Crystal record: CuCo6 (Cmcm)

This crystal was derived from RuCo6 (Cmcm; itself made from RuAl6 by substitution) by replacing Ru by Mn, then replacing Mn by Cu.

Structure relaxed by PBEsol in the program VASP. Also run on that structure: MS2 (VASP). Relaxed separately: the machine-learned potential SevenNet-l3i5.

Computing times, on virtual CPUs of a shared server
Method | k-points | One run
PBEsol (VASP) | 7×7×4 | 3.3 min on 8 CPUs
MS2 (VASP) | 7×7×4 | 12 min on 16 CPUs
SevenNet-l3i5 | n/a | under 1 s on 1 CPU
One run is the wall time to compute the 14-atom cell from scratch, at fixed geometry with those k-points, plus any analysis of its bands, orbitals and charges, which differs between methods.

The density of states is a broadened average over interpolated bands, and can be 20% or more from the value at the Fermi level itself. The spins were started parallel, and another order may lie lower.

Orthorhombic, Cmcm (No. 63), with a = 6.926 Å, b = 5.661 Å, c = 7.800 Å
Co 8e (0.305, 0, 0), 8f (0, 0.158, 0.092), 8g (0.321, 0.344, 1/4)
Cu 4c (0, 0.508, 1/4)

Formation energy (eV/atom): PBEsol gives 0.257, SevenNet-l3i5 gives 0.168
Spin moment per atom (μB): PBEsol gives 1.40, MS2 gives 1.53
Volume per atom (Å³): PBEsol gives 10.92, SevenNet-l3i5 gives 11.48
Density of states within 0.4 eV of E_F (states/eV per atom): PBEsol gives 1.08, MS2 gives 0.83

It has no band gap in PBEsol, and the states at the Fermi level are mainly Co d.

At 0 K, SevenNet-l3i5 finds a vibration that is very soft or unstable. In PBEsol it is unstable against its elements.